Relaxed structures: ZrVSe4

Sheets with different numbers of (100) layers were taken from layered ZrVSe4, stacked as in the bulk. Indices refer to the conventional cell of the ordered crystal (P2/m). On the hexagonal axes of the simpler crystal in which V and Zr aren't told apart, (100) is of the type {0001}. Each sheet stands free in vacuum, and its atoms and in-plane lattice relaxed.

ZrVSe4 (P2/m), spin-polarized, relaxed in rVV10 (our DFT code):
{"group": "P2/m", "cell": {"a": 6.088, "b": 3.64, "c": 6.319, "beta": 90.06}, "sites": [["Se", "2m", 0.2533, 0, 0.6501], ["Se", "2n", 0.2669, 0.5, 0.1801], ["V", "1f", 0, 0.5, 0.5], ["Zr", "1a", 0, 0, 0]]}

ZrVSe4 (P2/m), spin-polarized, relaxed in LDA (CP2K):
{"group": "P2/m", "cell": {"a": 5.888, "b": 3.501, "c": 6.078, "beta": 90.02}, "sites": [["Se", "2m", 0.2597, 0, 0.3511], ["Se", "2n", 0.2736, 0.5, 0.8171], ["V", "1f", 0, 0.5, 0.5], ["Zr", "1a", 0, 0, 0]]}

A sheet of ZrVSe4 (P2/m), 1 layer, spin-polarized, relaxed in rVV10 (our DFT code):
6
Lattice="3.6269 0 0 0 6.2987 0 0 0 16.2495" pbc="T T F"
Se 1.813 5.166 6.493
Se 0 2.207 6.573
Zr 0 0 8.125
V 1.813 3.149 8.125
Se 0 4.092 9.677
Se 1.813 1.133 9.757

A sheet of ZrVSe4 (P2/m), 1 layer, spin-polarized, relaxed in r2SCAN+D3(BJ) (our DFT code):
6
Lattice="3.6043 0 0 0 6.2488 0 0 0 16.2495" pbc="T T F"
Se 1.802 5.136 6.521
Se 0 2.19 6.604
Zr 0 0 8.125
V 1.802 3.124 8.125
Se 0 4.058 9.645
Se 1.802 1.113 9.728

A sheet of ZrVSe4 (P2/m), 2 layers, spin-polarized, relaxed in rVV10 (our DFT code):
12
Lattice="3.6302 0 0 0 6.3046 0 0 0 22.3325" pbc="T T F"
Se 1.815 5.159 6.468
Se 0 2.216 6.551
Zr 0 0.002 8.076
V 1.815 3.137 8.133
Se 0 4.102 9.65
Se 1.815 1.123 9.728
Se 1.815 5.174 12.604
Se 0 2.196 12.683
V 1.815 3.161 14.2
Zr 0 6.296 14.256
Se 0 4.082 15.782
Se 1.815 1.139 15.864

A sheet of ZrVSe4 (P2/m), 2 layers, spin-polarized, relaxed in r2SCAN+D3(BJ) (our DFT code):
12
Lattice="3.6 0 0 0 6.2481 0 0 0 22.3325" pbc="T T F"
Se 1.8 5.131 6.506
Se 0 2.198 6.589
Zr 0 0.007 8.096
V 1.8 3.122 8.131
Se 0 4.065 9.626
Se 1.8 1.11 9.71
Se 1.8 5.131 12.622
Se 0 2.176 12.706
V 1.8 3.119 14.202
Zr 0 6.234 14.237
Se 0 4.044 15.744
Se 1.8 1.111 15.827
